Relaxed structures: SnGe4C

The amount of In in SnGe4C was varied, by putting it in place of one Ge atom (next to 1 C) in cells of 36, 24 and 12 atoms. In each cell the atoms and the lattice relaxed.

SnGe4C (Cm), relaxed in HSE06 (our DFT code):
{"group": "Cm", "cell": {"a": 12.811, "b": 3.816, "c": 5.483, "beta": 114.8}, "sites": [["C", "2a", 0.0089, 0, 0.0173], ["Ge", "2a", 0.0039, 0.5, 0.2022], ["Ge", "2a", 0.1436, 0, 0.9262], ["Ge", "2a", 0.1547, 0.5, 0.6653], ["Ge", "2a", 0.335, 0, 0.3039], ["Sn", "2a", 0.3539, 0.5, 0.6351]]}

SnGe4C (Cm), relaxed in rev-vdW-DF2 (CP2K):
{"group": "Cm", "cell": {"a": 13.037, "b": 3.879, "c": 5.597, "beta": 114.81}, "sites": [["C", "2a", 0.0092, 0, 0.0168], ["Ge", "2a", 0.0046, 0.5, 0.201], ["Ge", "2a", 0.1433, 0, 0.9269], ["Ge", "2a", 0.154, 0.5, 0.6657], ["Ge", "2a", 0.3354, 0, 0.3035], ["Sn", "2a", 0.3535, 0.5, 0.6362]]}

In substituting for Ge (next to 1 C) in SnGe4C (Cm), 4.17% In, relaxed in r2SCAN (our DFT code):
36
Lattice="-4.1202 -5.6851 -5.0355 4.1202 -5.6851 5.0355 -4.7009 0 10.0642" pbc="T T T"
Sn -3.1 -5.686 -3.227
C -0.091 -7.54 -0.104
In -2.023 -3.79 0.314
Ge -2.04 -7.563 0.362
Ge -2.816 -9.475 1.653
Sn 1.02 -7.579 1.809
Sn -5.425 -5.677 1.842
Ge -2.829 -5.738 1.759
Sn 1.084 -3.79 1.837
Ge -2.829 -1.842 1.759
Ge 0.39 -9.475 3.432
Ge -5.948 -7.57 3.511
Ge 0.486 -5.69 3.52
Ge 0.486 -1.89 3.52
Ge -1.98 -9.475 3.978
Ge -1.937 -5.713 4.025
Ge -1.937 -1.867 4.025
C 4.03 -5.725 4.932
C -2.434 -7.592 4.974
C -2.448 -3.79 4.954
Ge -4.382 -7.574 5.418
Ge 2.08 -5.702 5.398
Ge -4.391 -3.79 5.399
Ge -5.118 -9.475 6.735
Ge -5.148 -5.672 6.727
Ge -5.148 -1.908 6.727
Sn -1.305 -7.588 6.878
Sn -1.314 -3.79 6.854
Ge -1.828 -5.695 8.547
Ge -1.858 -9.475 8.57
Ge -4.27 -9.475 9.042
Ge -4.22 -5.646 9.021
Ge -4.22 -1.934 9.021
C -4.585 -3.79 9.936
C 1.687 -5.673 10.01
Ge -0.261 -5.691 10.454

In substituting for Ge (next to 1 C) in SnGe4C (Cm), 4.17% In, relaxed in PBEsol (our DFT code):
36
Lattice="-4.1113 -5.6359 -5.0361 4.1113 -5.6359 5.0361 -4.7128 0 10.0834" pbc="T T T"
Sn -3.092 -5.639 -3.242
In -2.004 -3.757 0.298
Ge -2.028 -7.489 0.358
Ge -2.807 -9.393 1.663
Sn 1.019 -7.511 1.794
Ge -2.824 -5.676 1.772
Sn -5.421 -5.624 1.832
Sn 1.087 -3.757 1.824
Ge -2.824 -1.838 1.772
Ge 0.369 -9.393 3.448
Ge -5.953 -7.501 3.531
Ge 0.466 -5.639 3.537
Ge 0.466 -1.876 3.537
Ge -2.006 -9.393 4.002
Ge -1.957 -5.659 4.052
Ge -1.957 -1.855 4.052
C -2.437 -7.526 4.975
C -2.45 -3.757 4.955
Ge -4.378 -7.506 5.428
Ge 2.083 -5.661 5.394
Ge -4.387 -3.757 5.406
Ge -5.116 -9.393 6.758
Ge -5.153 -5.622 6.751
Sn -1.317 -3.757 6.847
Ge -5.153 -1.893 6.751
Sn -1.31 -7.526 6.868
Ge -1.884 -9.393 8.596
Ge -1.842 -5.649 8.567
Ge -4.237 -5.606 9.05
Ge -4.237 -1.909 9.05
Ge -4.298 -9.393 9.078
C -4.589 -3.757 9.947
C -4.798 -7.472 9.969
C 1.674 -5.624 10.011
Ge -0.267 -5.644 10.464
C -0.687 -5.679 15.005

In substituting for Ge (next to 1 C) in SnGe4C (Cm), 4.17% In, relaxed in HSE06 (our DFT code):
36
Lattice="-4.1179 -5.6657 -5.0335 4.1179 -5.6657 5.0335 -4.701 0 10.0624" pbc="T T T"
Sn -3.104 -5.668 -3.229
C -0.086 -7.517 -0.103
In -2.013 -3.777 0.313
Ge -2.033 -7.537 0.365
Ge -2.819 -9.443 1.656
Sn 1.014 -7.552 1.805
Sn -5.429 -5.659 1.837
Ge -2.835 -5.714 1.758
Sn 1.08 -3.777 1.831
Ge -2.835 -1.84 1.758
Ge 0.392 -9.443 3.432
Ge -5.946 -7.544 3.509
Ge 0.487 -5.668 3.521
Ge 0.487 -1.886 3.521
Ge -1.979 -9.443 3.981
Ge -1.938 -5.691 4.025
Ge -1.938 -1.864 4.025
C 4.032 -5.702 4.93
C -2.431 -7.565 4.974
C -2.444 -3.777 4.955
Ge -4.376 -7.548 5.416
Ge 2.085 -5.683 5.398
Ge -4.385 -3.777 5.398
Ge -5.121 -9.443 6.736
Ge -5.155 -5.654 6.728
Ge -5.155 -1.901 6.728
Sn -1.318 -3.777 6.849
Sn -1.311 -7.561 6.871
Ge -1.828 -5.676 8.543
Ge -1.857 -9.443 8.567
Ge -4.27 -9.443 9.045
Ge -4.221 -5.63 9.022
Ge -4.221 -1.924 9.022
C -4.582 -3.777 9.936
C 1.687 -5.654 10.008
Ge -0.258 -5.672 10.449

In substituting for Ge (next to 1 C) in SnGe4C (Cm), 4.17% In, relaxed in rev-vdW-DF2 (CP2K):
36
Lattice="-4.1901 -5.757 -5.1354 4.1901 -5.757 5.1354 -4.7968 0 10.2771" pbc="T T T"
Sn -3.156 -5.754 -3.297
C -0.093 -7.629 -0.101
In -2.032 -3.838 0.309
Ge -2.065 -7.649 0.369
Ge -2.857 -9.595 1.685
Sn 1.035 -7.679 1.838
Ge -2.879 -5.791 1.794
Ge -2.879 -1.885 1.794
Sn -5.525 -5.748 1.872
Sn 1.107 -3.838 1.862
Ge 0.389 -9.595 3.522
Ge -6.06 -7.664 3.589
Ge 0.484 -5.761 3.596
Ge 0.484 -1.915 3.596
Ge -2.037 -9.595 4.073
Ge -1.992 -5.782 4.12
Ge -1.992 -1.894 4.12
C 4.097 -5.804 5.034
C -2.489 -7.685 5.082
C -2.501 -3.838 5.065
Ge -4.457 -7.667 5.533
Ge 2.125 -5.784 5.504
Ge -4.466 -3.838 5.513
Ge -5.212 -9.595 6.877
Ge -5.246 -5.743 6.873
Ge -5.246 -1.933 6.873
Sn -1.335 -7.685 7.008
Sn -1.337 -3.838 6.985
Ge -1.87 -5.77 8.724
Ge -1.909 -9.595 8.752
Ge -4.373 -9.595 9.243
Ge -4.311 -5.725 9.219
Ge -4.311 -1.951 9.219
C -4.678 -3.838 10.146
C 1.701 -5.748 10.218
Ge -0.267 -5.766 10.669

In substituting for Ge (next to 1 C) in SnGe4C (Cm), 6.25% In, relaxed in r2SCAN (our DFT code):
24
Lattice="-2.3673 -3.7672 5.0586 2.3673 -3.7672 -5.0586 10.6427 3.7672 5.0543" pbc="T T T"
Sn 3.369 -3.74 -3.231
Ge 2.73 -1.884 -1.56
C 6.641 -1.884 -0.075
In 4.484 -1.884 0.344
Ge 10.962 0.008 0.353
Ge 10.279 -1.884 1.696
Sn 1.001 -3.794 1.827
Ge 3.624 -3.835 1.789
Sn 7.671 -1.884 1.839
Ge 3.624 0.068 1.789
Ge 7.018 -3.739 3.519
Ge 0.508 -1.884 3.546
Ge 7.018 -0.028 3.519
Ge 4.609 -3.809 4.036
Ge 11.099 -1.884 4.018
Ge 4.609 0.042 4.036
Ge 10.999 1.884 3.978
C 10.539 -3.768 4.947
C 10.539 0.001 4.947
C 4.046 -1.884 4.983
Ge 2.089 -1.884 5.43
Ge 8.595 -0.008 5.412
Ge 7.785 -1.884 6.726
Sn 5.158 -1.884 6.892

In substituting for Ge (next to 1 C) in SnGe4C (Cm), 6.25% In, relaxed in PBEsol (our DFT code):
24
Lattice="-2.3714 -3.7354 5.0642 2.3714 -3.7354 -5.0642 10.6279 3.7354 5.0442" pbc="T T T"
Sn 3.365 -3.705 -3.252
Ge 2.725 -1.868 -1.545
C 6.643 -1.868 -0.091
In 4.5 -1.868 0.333
Ge 10.96 0.013 0.334
Ge 10.289 -1.868 1.69
Sn 0.993 -3.766 1.812
Ge 3.616 -3.796 1.788
Sn 7.682 -1.868 1.811
Ge 3.616 0.061 1.788
Ge 6.998 -3.695 3.519
Ge 6.998 -0.04 3.519
Ge 0.497 -1.868 3.555
Ge 4.589 -3.764 4.042
Ge 11.077 -1.868 4.021
Ge 4.589 0.029 4.042
Ge 10.972 1.868 3.984
C 10.526 -3.732 4.928
C 10.526 -0.003 4.928
C 4.04 -1.868 4.972
Ge 2.09 -1.868 5.427
Ge 8.589 -0.013 5.398
Ge 7.77 -1.868 6.731
Sn 5.141 -1.868 6.883

In substituting for Ge (next to 1 C) in SnGe4C (Cm), 6.25% In, relaxed in HSE06 (our DFT code):
24
Lattice="-2.367 -3.7524 5.058 2.367 -3.7524 -5.058 10.6366 3.7524 5.0515" pbc="T T T"
Sn 3.361 -3.724 -3.237
Ge 2.731 -1.876 -1.558
C 6.641 -1.876 -0.076
In 4.491 -1.876 0.339
Ge 10.962 0.01 0.35
Ge 10.273 -1.876 1.696
Sn 0.994 -3.78 1.821
Ge 3.614 -3.816 1.79
Sn 7.667 -1.876 1.828
Ge 3.614 0.064 1.79
Ge 7.014 -3.719 3.517
Ge 0.51 -1.876 3.544
Ge 7.014 -0.033 3.517
Ge 4.604 -3.788 4.038
Ge 11.093 -1.876 4.02
Ge 4.604 0.036 4.038
Ge 10.993 1.876 3.982
C 10.537 -3.752 4.946
C 10.537 -0.001 4.946
C 4.047 -1.876 4.981
Ge 2.093 -1.876 5.427
Ge 8.595 -0.01 5.408
Ge 7.773 -1.876 6.728
Sn 5.148 -1.876 6.887

In substituting for Ge (next to 1 C) in SnGe4C (Cm), 6.25% In, relaxed in rev-vdW-DF2 (CP2K):
24
Lattice="-2.4173 -3.8134 5.1669 2.4173 -3.8134 -5.1669 10.8344 3.8134 5.147" pbc="T T T"
Sn 3.426 -3.779 -3.31
Ge 2.783 -1.907 -1.574
C 6.765 -1.907 -0.086
In 4.597 -1.907 0.339
Ge 11.175 0.011 0.341
Ge 10.477 -1.907 1.715
Ge 3.687 -3.865 1.817
Ge 3.687 0.052 1.817
Sn 1.008 -3.847 1.856
Sn 7.821 -1.907 1.85
Ge 7.138 -3.778 3.582
Ge 0.51 -1.907 3.622
Ge 7.138 -0.036 3.582
Ge 4.677 -3.846 4.12
Ge 11.289 -1.907 4.095
Ge 4.677 0.032 4.12
Ge 11.19 1.907 4.063
C 10.723 -3.813 5.04
C 10.723 0 5.04
C 4.114 -1.907 5.09
Ge 2.136 -1.907 5.544
Ge 8.758 -0.011 5.508
Ge 7.93 -1.907 6.861
Sn 5.251 -1.907 7.023

In substituting for Ge (next to 1 C) in SnGe4C (Cm), 12.5% In, relaxed in r2SCAN (our DFT code):
12
Lattice="-6.6068 1.8453 0.0288 2.4254 3.6915 -5.1624 2.4242 -3.6962 -5.1657" pbc="T T T"
Sn -0.654 1.861 -8.475
Ge -1.376 3.642 -6.752
Ge -1.258 0.033 -6.692
Ge 2.906 -1.887 -6.215
Ge 2.867 1.87 -6.231
C 2.324 0.016 -5.245
Ge 0.352 0.003 -4.791
In 0.37 3.696 -4.848
Ge -0.486 -1.788 -3.324
Sn -3.172 1.82 -3.272
Ge -0.515 1.794 -3.318
C -6.506 1.833 -0.078

In substituting for Ge (next to 1 C) in SnGe4C (Cm), 12.5% In, relaxed in PBEsol (our DFT code):
12
Lattice="-6.6653 1.7831 0.0333 2.4522 3.5743 -5.2173 2.4468 -3.5793 -5.223" pbc="T T T"
Sn -0.623 1.786 -8.622
Ge 1.982 1.815 -8.562
Ge -1.4 3.478 -6.808
Ge -1.288 0.069 -6.718
Ge 2.921 -1.795 -6.274
Ge 2.889 1.784 -6.288
C 2.342 0.012 -5.294
In 0.405 3.566 -4.95
Ge 0.375 0.017 -4.84
Sn -3.211 1.77 -3.317
Ge -0.533 1.767 -3.317
C -6.561 1.771 -0.088

In substituting for Ge (next to 1 C) in SnGe4C (Cm), 12.5% In, relaxed in HSE06 (our DFT code):
12
Lattice="-6.6047 1.8353 0.0315 2.4275 3.674 -5.1654 2.4251 -3.6776 -5.1685" pbc="T T T"
Sn -0.649 1.854 -8.487
Ge -1.371 3.621 -6.751
Ge -1.257 0.037 -6.695
Ge 2.904 -1.871 -6.213
Ge 2.868 1.857 -6.226
C 2.329 0.014 -5.248
In 0.382 3.677 -4.855
Ge 0.358 0.003 -4.797
Ge -0.486 -1.782 -3.32
Sn -3.175 1.809 -3.278
Ge -0.521 1.788 -3.316
C -6.501 1.823 -0.075

In substituting for Ge (next to 1 C) in SnGe4C (Cm), 12.5% In, relaxed in rev-vdW-DF2 (CP2K):
12
Lattice="-6.7732 1.8397 0.0474 2.5004 3.6803 -5.3214 2.4986 -3.6869 -5.3265" pbc="T T T"
Sn -0.638 1.849 -8.761
Ge 2.019 1.866 -8.737
Ge -1.282 0.048 -6.862
Ge -1.406 3.606 -6.935
Ge 2.982 -1.86 -6.403
Ge 2.942 1.844 -6.412
C 2.391 0.014 -5.395
In 0.424 3.684 -5.033
Ge 0.397 0.011 -4.927
Sn -3.251 1.813 -3.372
Ge -0.524 1.826 -3.404
C -6.674 1.825 -0.069
